Ta4CoNi3Si4 (Pmm2)

This crystal was derived from V4CoNi3Si4 (Pmm2; itself made from NiSi2 by substitution) by replacing V by Ta.

Structure relaxed by r2SCAN in our DFT code. Relaxed separately: the hybrid HSE06 (our DFT code), PBEsol (our DFT code) and the machine-learned potential PET-OMat-S.

Computing times, on virtual CPUs of a shared AMD EPYC server
Method | k-points | One run
r2SCAN (our DFT code) | 8×8×3 | 2.1 min on 1 CPU
r2SCAN (VASP) | 8×8×3 | not given
PBEsol (our DFT code) | 8×8×3 | 82 s on 1 CPU
r2SCAN+rVV10 (our DFT code) | 8×8×3 | 90 s on 1 CPU
HSE06 (our DFT code) | 8×8×3 | 1.7 min on 6 CPUs
HISS (our DFT code) | 8×8×3 | 2.3 min on 6 CPUs
PET-OMat-S | n/a | under 1 s on 1 CPU
One run is the wall time to compute the 12-atom cell from scratch, at fixed geometry with those k-points, plus any analysis of its bands, orbitals and charges, which differs between methods.

The properties listed below are for a state with no moment on Co or Ni. HSE06 tends to make a metal's bands too wide and its moments too large, so a GGA is often nearer to measurement. The density of states is a broadened average over interpolated bands, and can be 20% or more from the value at the Fermi level itself.

The crystal is orthorhombic (Pmm2). Its primitive cell in JSON:
{"lattice_angstrom": [[3.9679, 0.0, 0.0], [0.0, 3.9452, 0.0], [0.0, 0.0, 11.4844]], "species": ["Si", "Si", "Si", "Si", "Ta", "Ta", "Ta", "Ta", "Co", "Ni", "Ni", "Ni"], "fractional": [[0.5, 0.0, 0.8835], [0.0, 0.5, 0.3651], [0.5, 0.0, 0.371], [0.0, 0.5, 0.1298], [0.5, 0.0, 0.6344], [0.0, 0.5, 0.6048], [0.5, 0.0, 0.1251], [0.0, 0.5, 0.885], [0.0, 0.0, 0.0089], [0.5, 0.5, 0.7704], [0.0, 0.0, 0.4717], [0.5, 0.5, 0.2504]]}

At 0 K, PBEsol finds it unstable against strain.

Method | Formation energy (eV/atom) | Volume per atom (Å³) | Density of states within 0.4 eV of E_F (states/eV per atom) | Highest phonon at Γ (cm⁻¹)
r2SCAN | −0.255 | 14.98 | 0.39 | n/a
HSE06 | −0.227 | 14.88 | 0.31 | n/a
PBEsol | −0.302 | 14.83 | 0.44 | 374
PET-OMat-S | −0.251 | 15.28 | n/a | 356

It has no band gap in r2SCAN. It has none in HSE06 or HISS either.